Relaxed structures: LuScSi2O7

In LuScSi2O7, one Sc atom in 4 was replaced by Ca or Cd. All runs used one cell of 44 atoms, in which the atoms and the lattice relaxed.

Ca substituting for Sc in LuScSi2O7 (C2), 1 in 4, spin-polarized, relaxed in PBE:
{"group": "C2", "cell": {"a": 12.759, "b": 8.845, "c": 10.429, "beta": 110.03}, "sites": [["Ca", "2a", 0, 0.0528, 0], ["Lu", "2a", 0, 0.4455, 0], ["Lu", "2b", 0, 0.9409, 0.5], ["Lu", "4c", 0.2465, 0.4443, 0.7457], ["O", "4c", 0.0112, 0.7447, 0.3726], ["O", "4c", 0.0206, 0.2623, 0.8709], ["O", "4c", 0.0547, 0.4033, 0.6586], ["O", "4c", 0.0699, 0.0983, 0.6741], ["O", "4c", 0.0731, 0.5978, 0.1781], ["O", "4c", 0.0737, 0.9042, 0.19], ["O", "4c", 0.1147, 0.7536, 0.8875], ["O", "4c", 0.1252, 0.2262, 0.3684], ["O", "4c", 0.1779, 0.5978, 0.5723], ["O", "4c", 0.193, 0.903, 0.5835], ["O", "4c", 0.1959, 0.4074, 0.0861], ["O", "4c", 0.1984, 0.1031, 0.0881], ["O", "4c", 0.233, 0.2493, 0.8763], ["O", "4c", 0.2411, 0.7435, 0.3823], ["Sc", "2b", 0, 0.5617, 0.5], ["Sc", "4c", 0.2485, 0.0616, 0.7487], ["Si", "4c", 0.0091, 0.2495, 0.7103], ["Si", "4c", 0.0151, 0.7502, 0.2169], ["Si", "4c", 0.2425, 0.7461, 0.5401], ["Si", "4c", 0.2487, 0.2534, 0.0409]]}

Cd substituting for Sc in LuScSi2O7 (C2), 1 in 4, spin-polarized, relaxed in PBE:
{"group": "C2", "cell": {"a": 12.767, "b": 8.83, "c": 10.422, "beta": 110.23}, "sites": [["Cd", "2a", 0, 0.0544, 0], ["Lu", "2a", 0, 0.4452, 0], ["Lu", "2b", 0, 0.9416, 0.5], ["Lu", "4c", 0.2475, 0.4447, 0.7464], ["O", "4c", 0.0116, 0.746, 0.3724], ["O", "4c", 0.0216, 0.2623, 0.8707], ["O", "4c", 0.0547, 0.4041, 0.6592], ["O", "4c", 0.0696, 0.9061, 0.1862], ["O", "4c", 0.0708, 0.0989, 0.6733], ["O", "4c", 0.0729, 0.5987, 0.1773], ["O", "4c", 0.1174, 0.7461, 0.8854], ["O", "4c", 0.1251, 0.2243, 0.3703], ["O", "4c", 0.1778, 0.5981, 0.5722], ["O", "4c", 0.1936, 0.9036, 0.584], ["O", "4c", 0.1953, 0.4075, 0.0857], ["O", "4c", 0.1955, 0.1021, 0.0862], ["O", "4c", 0.2333, 0.2499, 0.876], ["O", "4c", 0.2387, 0.7458, 0.3806], ["Sc", "2b", 0, 0.5624, 0.5], ["Sc", "4c", 0.2491, 0.062, 0.7491], ["Si", "4c", 0.009, 0.2489, 0.7096], ["Si", "4c", 0.0132, 0.7499, 0.2155], ["Si", "4c", 0.2423, 0.7465, 0.5394], ["Si", "4c", 0.2464, 0.2527, 0.0398]]}
